Relaxed structures: LiHfRhSi

In LiHfRhSi, every Si atom was replaced by Sn or Pb. Each began in the structure of LiHfRhSi, and the atoms and the lattice relaxed within its symmetry.

LiHfRhSi (F-43m), relaxed in SCAN (VASP):
{"group": "F-43m", "cell": {"a": 6.085}, "sites": [["Hf", "4c", 0.25, 0.25, 0.25], ["Li", "4a", 0, 0, 0], ["Rh", "4b", 0, 0, 0.5], ["Si", "4d", 0.25, 0.25, 0.75]]}

LiHfRhSi (F-43m), relaxed in TM (VASP):
{"group": "F-43m", "cell": {"a": 6.09}, "sites": [["Hf", "4c", 0.25, 0.25, 0.25], ["Li", "4a", 0, 0, 0], ["Rh", "4b", 0, 0, 0.5], ["Si", "4d", 0.25, 0.25, 0.75]]}

LiHfRhSn (F-43m), relaxed in SCAN (VASP):
{"group": "F-43m", "cell": {"a": 6.363}, "sites": [["Hf", "4c", 0.25, 0.25, 0.25], ["Li", "4a", 0, 0, 0], ["Rh", "4b", 0, 0, 0.5], ["Sn", "4d", 0.25, 0.25, 0.75]]}

LiHfRhPb (F-43m), relaxed in SCAN (VASP):
{"group": "F-43m", "cell": {"a": 6.441}, "sites": [["Hf", "4c", 0.25, 0.25, 0.25], ["Li", "4a", 0, 0, 0], ["Pb", "4d", 0.25, 0.25, 0.75], ["Rh", "4b", 0, 0, 0.5]]}

LiHfRhPb (F-43m), relaxed in TM (VASP):
{"group": "F-43m", "cell": {"a": 6.459}, "sites": [["Hf", "4c", 0.25, 0.25, 0.25], ["Li", "4a", 0, 0, 0], ["Pb", "4d", 0.25, 0.25, 0.75], ["Rh", "4b", 0, 0, 0.5]]}
